Relaxed structures: LiAgTaNbO6

A uniaxial stress strained LiAgTaNbO6 along [1-100]. Positive strain is tensile. Indices refer to the conventional cell of the ordered crystal (R3). The atoms and the rest of the lattice relaxed, so that the only stress is the imposed one.

LiAgTaNbO6 (R3), -1% uniaxial strain along [1-100], relaxed in PBEsol (VASP):
10
Lattice="-1.5282 2.674 -4.6392 3.0456 -0.0008 -4.6361 -1.5284 -2.676 -4.6403" pbc="T T T"
Li -0.006 -0.002 -10.99
O 1.115 -1.178 -7.988
O -1.581 -0.399 -7.974
O 0.429 1.572 -7.976
Nb 0.008 0 -6.971
O -0.241 -1.639 -5.706
O 1.508 0.603 -5.697
O -1.285 1.027 -5.705
Ag -0.007 0.012 -3.515
Ta 0.01 -0.01 -0.097

LiAgTaNbO6 (R3), +1% uniaxial strain along [1-100], relaxed in PBEsol (VASP):
10
Lattice="-1.5556 2.6611 -4.6132 3.1101 0.0026 -4.6114 -1.5567 -2.6578 -4.6109" pbc="T T T"
Li -0.01 0.005 -10.925
O 1.15 -1.168 -7.922
O -1.59 -0.395 -7.941
O 0.461 1.568 -7.935
Nb -0.019 0.002 -6.938
O -0.265 -1.609 -5.667
O 1.554 0.59 -5.676
O -1.281 1.033 -5.67
Ag 0.003 -0.012 -3.49
Ta -0.013 0.012 -0.097

LiAgTaNbO6 (R3), +2% uniaxial strain along [1-100], relaxed in PBEsol (VASP):
10
Lattice="-1.5702 2.6525 -4.6 3.1411 0.0019 -4.5992 -1.5726 -2.653 -4.5995" pbc="T T T"
Li -0.022 -0.002 -10.895
O 1.166 -1.168 -7.892
O -1.597 -0.398 -7.925
O 0.475 1.562 -7.916
Nb -0.034 -0.004 -6.924
O 1.577 0.582 -5.665
O -1.276 1.034 -5.652
O -0.277 -1.598 -5.649
Ag 0.007 -0.023 -3.479
Ta -0.026 0.022 -0.098

LiAgTaNbO6 (R3), +2% uniaxial strain along [1-100], other dimensions held, relaxed in PBEsol (VASP):
10
Lattice="-1.5708 2.6674 -4.6249 3.1417 0 -4.6249 -1.5708 -2.6674 -4.6249" pbc="T T T"
Li -0.014 -0.01 -10.974
O -1.6 -0.393 -7.959
O 0.476 1.566 -7.953
O 1.158 -1.178 -7.935
Nb -0.025 -0.005 -6.965
O -0.294 -1.597 -5.676
O 1.576 0.566 -5.692
O -1.262 1.053 -5.682
Ag 0.005 -0.018 -3.504
Ta -0.021 0.015 -0.098
